Relaxed structures: CuAlTe2

In CuAlTe2, every Al atom was replaced by Sc, Ga or In. Each began in the structure of CuAlTe2, and the atoms and the lattice relaxed within its symmetry.

CuScTe2 (R-3m), unstable to distortion according to a learned potential, relaxed in PBEsol (VASP):
{"group": "R-3m", "cell": {"a": 4.029, "c": 19.786}, "sites": [["Cu", "3b", 0, 0, 0.5], ["Sc", "3a", 0, 0, 0], ["Te", "6c", 0, 0, 0.2444]]}

CuGaTe2 (R-3m), relaxed in PBEsol (VASP):
{"group": "R-3m", "cell": {"a": 3.963, "c": 19.283}, "sites": [["Cu", "3b", 0, 0, 0.5], ["Ga", "3a", 0, 0, 0], ["Te", "6c", 0, 0, 0.2437]]}

CuInTe2 (R-3m), relaxed in PBEsol (VASP):
{"group": "R-3m", "cell": {"a": 4.061, "c": 20.145}, "sites": [["Cu", "3b", 0, 0, 0.5], ["In", "3a", 0, 0, 0], ["Te", "6c", 0, 0, 0.2381]]}

CuGaTe2 (R-3m), held on the lattice of CuAlTe2, relaxed in PBEsol (VASP):
{"group": "R-3m", "cell": {"a": 3.955, "c": 19.25}, "sites": [["Cu", "3b", 0, 0, 0.5], ["Ga", "3a", 0, 0, 0], ["Te", "6c", 0, 0, 0.2438]]}
